Relaxed structures: Sn2OF2

In Sn2OF2, every Sn atom was replaced by Co, Ni or Cu. Each began in the structure of Sn2OF2, and the atoms and the lattice relaxed within its symmetry.

Cu2OF2 (C2/m), held on the lattice of Sn2OF2, spin-polarized, relaxed in rev-vdW-DF2 (VASP):
{"group": "C2/m", "cell": {"a": 9.21, "b": 7.905, "c": 5.18, "beta": 98.07}, "sites": [["Cu", "4h", 0, 0.331, 0.5], ["Cu", "4i", 0.1447, 0.5, 0.0353], ["F", "8j", 0.1331, 0.2994, 0.2512], ["O", "4i", 0.1296, 0.5, 0.6901]]}
